Relaxed structures: FeCoNi2

Films of FeCoNi2 with (110) faces were cut to different thicknesses. Each has the bulk's composition, and bare surfaces. Indices refer to the conventional cell of the ordered crystal (Pmm2). The in-plane lattice was held at the bulk's, and all atoms relaxed.

FeCoNi2 (Pmm2), spin-polarized, relaxed in PBE (VASP):
{"group": "Pmm2", "cell": {"a": 2.494, "b": 3.518, "c": 5.062}, "sites": [["Co", "1a", 0, 0, 0.5079], ["Fe", "1d", 0.5, 0.5, 0.2473], ["Ni", "1a", 0, 0, 0.9983], ["Ni", "1d", 0.5, 0.5, 0.7465]]}

The (110) surface of FeCoNi2 (Pmm2), 4.1 Å film, spin-polarized, relaxed in PBE (VASP):
8
Lattice="5.0617 0 0 0 4.3127 0 0 0 15.0349" pbc="T T F"
Ni 1.282 0.72 6.521
Fe 3.808 0.752 6.5
Co 2.505 2.893 6.582
Ni 5.06 2.897 6.551
Co 2.505 1.405 8.452
Ni 5.06 1.4 8.483
Fe 3.808 3.546 8.535
Ni 1.282 3.577 8.514

The (110) surface of FeCoNi2 (Pmm2), 6.1 Å film, spin-polarized, relaxed in PBE (VASP):
12
Lattice="5.0617 0 0 0 4.3127 0 0 0 17.0697" pbc="T T F"
Ni 1.286 0.717 6.537
Fe 3.812 0.767 6.49
Ni 0.006 2.891 6.527
Co 2.509 2.888 6.58
Co 2.498 1.427 8.535
Ni 5.049 1.427 8.535
Ni 1.267 3.584 8.535
Fe 3.798 3.584 8.535
Ni 1.286 2.137 10.532
Ni 0.006 4.276 10.543
Co 2.509 4.279 10.49
Fe 3.812 2.087 10.579

The (110) surface of FeCoNi2 (Pmm2), 8.1 Å film, spin-polarized, relaxed in PBE (VASP):
16
Lattice="5.0617 0 0 0 4.3127 0 0 0 19.1046" pbc="T T F"
Ni 1.292 0.712 6.539
Fe 3.812 0.763 6.481
Ni 0.009 2.892 6.529
Co 2.512 2.888 6.58
Co 2.492 1.414 8.524
Ni 5.053 1.416 8.52
Ni 1.273 3.58 8.539
Fe 3.803 3.587 8.518
Ni 1.273 2.145 10.566
Fe 3.803 2.137 10.587
Co 2.492 4.311 10.581
Ni 5.053 4.309 10.584
Co 2.512 2.837 12.525
Fe 3.812 0.648 12.624
Ni 1.292 0.699 12.566
Ni 0.009 2.833 12.575
